Relaxed structures: RuCo3Cu

Films of RuCo3Cu with (11-20) faces were cut to different thicknesses. Each has the bulk's composition, and bare surfaces. The in-plane lattice was held at the bulk's, and all atoms relaxed.

The (11-20) surface of RuCo3Cu (R3m), 3.8 Å film, spin-polarized, relaxed in PBEsol:
15
Lattice="10.3223 0.0001 0 -0.6215 4.3427 0 0 0 15.5329" pbc="T T F"
Ru 3.878 1.274 6.56
Cu 5.834 3.025 6.55
Co 1.424 3.923 6.638
Co 8.273 0.471 6.671
Co 9.999 2.174 6.659
Co 10.308 0.04 7.766
Cu 6.127 0.855 7.766
Co 1.772 1.703 7.766
Co 7.978 2.603 7.766
Ru 3.55 3.466 7.766
Co 8.273 0.471 8.861
Co 9.999 2.174 8.874
Co 1.424 3.923 8.895
Ru 3.878 1.274 8.973
Cu 5.834 3.025 8.982

The (11-20) surface of RuCo3Cu (R3m), 5.1 Å film, spin-polarized, relaxed in PBEsol:
20
Lattice="10.3223 0.0001 0 -0.6215 4.3427 0 0 0 16.7994" pbc="T T F"
Ru 3.852 1.249 6.557
Cu 5.837 3.057 6.561
Co 8.284 0.486 6.739
Co 10.006 2.161 6.725
Co 1.411 3.877 6.678
Cu 6.124 0.896 7.709
Co 1.767 1.716 7.73
Co 7.955 2.649 7.733
Ru 3.59 3.456 7.656
Co 9.69 4.339 7.739
Co 8.266 0.478 9.066
Ru 3.901 1.285 9.143
Co 10.001 2.168 9.06
Cu 5.813 3.067 9.09
Co 1.456 3.887 9.069
Co 1.722 1.706 10.121
Co 7.973 2.657 10.06
Co 9.695 4.332 10.074
Cu 6.148 0.886 10.238
Ru 3.541 3.42 10.242

The (11-20) surface of RuCo3Cu (R3m), 6.3 Å film, spin-polarized, relaxed in PBEsol:
25
Lattice="10.3223 0.0001 0 -0.6215 4.3427 0 0 0 18.0658" pbc="T T F"
Ru 3.863 1.277 6.521
Cu 5.859 3.044 6.553
Co 8.295 0.464 6.734
Co 10.002 2.158 6.721
Co 1.379 3.896 6.665
Ru 3.555 3.457 7.618
Cu 6.126 0.885 7.715
Co 1.766 1.7 7.747
Co 10.306 0.008 7.795
Co 7.978 2.628 7.788
Co 8.243 0.489 9.033
Ru 3.894 1.285 9.033
Co 9.999 2.17 9.033
Cu 5.813 3.069 9.033
Co 1.481 3.898 9.033
Co 10.306 0.008 10.271
Co 1.766 1.7 10.319
Co 7.978 2.628 10.278
Cu 6.126 0.885 10.35
Ru 3.555 3.457 10.448
Co 8.295 0.464 11.332
Co 10.002 2.158 11.345
Co 1.379 3.896 11.401
Ru 3.863 1.277 11.545
Cu 5.859 3.044 11.513

The (11-20) surface of RuCo3Cu (R3m), 7.6 Å film, spin-polarized, relaxed in PBEsol:
30
Lattice="10.3223 0.0001 0 -0.6215 4.3427 0 0 0 19.3323" pbc="T T F"
Ru 3.846 1.273 6.519
Cu 5.873 3.029 6.551
Co 1.369 3.901 6.679
Co 8.288 0.461 6.767
Co 9.996 2.161 6.754
Ru 3.577 3.462 7.574
Cu 6.125 0.877 7.717
Co 1.751 1.715 7.742
Co 10.302 0.005 7.799
Co 7.974 2.623 7.795
Ru 3.884 1.283 9.036
Cu 5.82 3.075 9.038
Co 1.472 3.888 9.031
Co 8.272 0.486 9.075
Co 10.002 2.162 9.074
Cu 6.131 0.903 10.294
Co 1.783 1.716 10.301
Co 7.961 2.658 10.257
Ru 3.573 3.454 10.296
Co 9.692 4.334 10.259
Co 8.284 0.451 11.537
Co 9.992 2.176 11.533
Cu 5.815 3.049 11.616
Co 1.44 3.887 11.59
Ru 3.888 1.29 11.758
Co 7.977 2.632 12.565
Co 9.685 4.333 12.578
Co 1.68 1.73 12.653
Cu 6.184 0.857 12.781
Ru 3.535 3.444 12.813
